Relaxed structures: TiAu

In TiAu, a fraction x of the Ti atoms was replaced by Hf. Every composition used one cell of 8 atoms with 4 of these sites, and the atoms and the lattice relaxed.

TiAu (Pmma), spin-polarized, relaxed in HISS:
{"group": "Pmma", "cell": {"a": 4.62, "b": 2.954, "c": 4.982}, "sites": [["Au", "2f", 0.25, 0.5, 0.6717], ["Ti", "2e", 0.25, 0, 0.1776]]}

HfTi3Au4 (Fmm2), spin-polarized, relaxed in PBEsol:
{"group": "Fmm2", "cell": {"a": 5.995, "b": 9.232, "c": 9.827}, "sites": [["Au", "8b", 0.25, 0.25, 0.0362], ["Au", "8d", 0.2428, 0, 0.2164], ["Hf", "4a", 0, 0, 0.4701], ["Ti", "4a", 0, 0, 0.9683], ["Ti", "8c", 0, 0.2414, 0.7783]]}

HfTi3Au4 (Fmm2), spin-polarized, relaxed in HSE06:
{"group": "Fmm2", "cell": {"a": 6.089, "b": 9.348, "c": 9.924}, "sites": [["Au", "8b", 0.25, 0.25, 0.0363], ["Au", "8d", 0.243, 0, 0.2152], ["Hf", "4a", 0, 0, 0.4722], ["Ti", "4a", 0, 0, 0.9672], ["Ti", "8c", 0, 0.2455, 0.7787]]}

HfTiAu2 (C2/m), spin-polarized, relaxed in PBEsol:
{"group": "C2/m", "cell": {"a": 9.046, "b": 6.534, "c": 6.578, "beta": 133.09}, "sites": [["Au", "8j", 0.2182, 0.2194, 0.6909], ["Hf", "4i", 0.0307, 0.5, 0.7816], ["Ti", "4i", 0.0034, 0, 0.7983]]}

HfTiAu2 (C2/m), spin-polarized, relaxed in HSE06:
{"group": "C2/m", "cell": {"a": 9.406, "b": 6.251, "c": 6.841, "beta": 133.38}, "sites": [["Au", "8j", 0.2167, 0.2376, 0.6823], ["Hf", "4i", 0.0271, 0.5, 0.7898], ["Ti", "4i", 0.0241, 0, 0.8095]]}

HfTiAu2 (C2/m), spin-polarized, relaxed in HISS:
{"group": "C2/m", "cell": {"a": 9.403, "b": 6.269, "c": 6.83, "beta": 133.31}, "sites": [["Au", "8j", 0.2163, 0.237, 0.6818], ["Hf", "4i", 0.0241, 0.5, 0.7861], ["Ti", "4i", 0.0253, 0, 0.81]]}

Hf3TiAu4 (Fmm2), spin-polarized, relaxed in PBEsol (doubtful: two programs disagree under PBEsol):
{"group": "Fmm2", "cell": {"a": 6.44, "b": 9.283, "c": 9.781}, "sites": [["Au", "8b", 0.25, 0.25, 0.471], ["Au", "8d", 0.223, 0, 0.2823], ["Hf", "4a", 0, 0, 0.014], ["Hf", "8c", 0, 0.2355, 0.7273], ["Ti", "4a", 0, 0, 0.5247]]}

Hf3TiAu4 (Fmm2), spin-polarized, relaxed in HSE06:
{"group": "Fmm2", "cell": {"a": 6.562, "b": 9.367, "c": 9.843}, "sites": [["Au", "8b", 0.25, 0.25, 0.4699], ["Au", "8d", 0.2231, 0, 0.2806], ["Hf", "4a", 0, 0, 0.0109], ["Hf", "8c", 0, 0.236, 0.7306], ["Ti", "4a", 0, 0, 0.5269]]}

HfAu (Pmma), relaxed in r2SCAN:
{"group": "Pmma", "cell": {"a": 4.821, "b": 3.18, "c": 4.989}, "sites": [["Au", "2f", 0.25, 0.5, 0.6981], ["Hf", "2e", 0.25, 0, 0.2152]]}

HfAu (Pmma), relaxed in PBEsol:
{"group": "Pmma", "cell": {"a": 4.809, "b": 3.105, "c": 4.999}, "sites": [["Au", "2f", 0.25, 0.5, 0.6938], ["Hf", "2e", 0.25, 0, 0.2087]]}

HfAu (Pmma), relaxed in HSE06 (doubtful: it relaxed to a cell whose proportions differ from the given one's by over 8%):
{"group": "Pmma", "cell": {"a": 4.681, "b": 3.403, "c": 4.887}, "sites": [["Au", "2f", 0.25, 0.5, 0.6996], ["Hf", "2e", 0.25, 0, 0.2268]]}

HfAu (Pmma), relaxed in HISS (doubtful: it relaxed to a cell whose proportions differ from the given one's by over 8%):
{"group": "Pmma", "cell": {"a": 4.66, "b": 3.425, "c": 4.871}, "sites": [["Au", "2f", 0.25, 0.5, 0.6983], ["Hf", "2e", 0.25, 0, 0.2278]]}
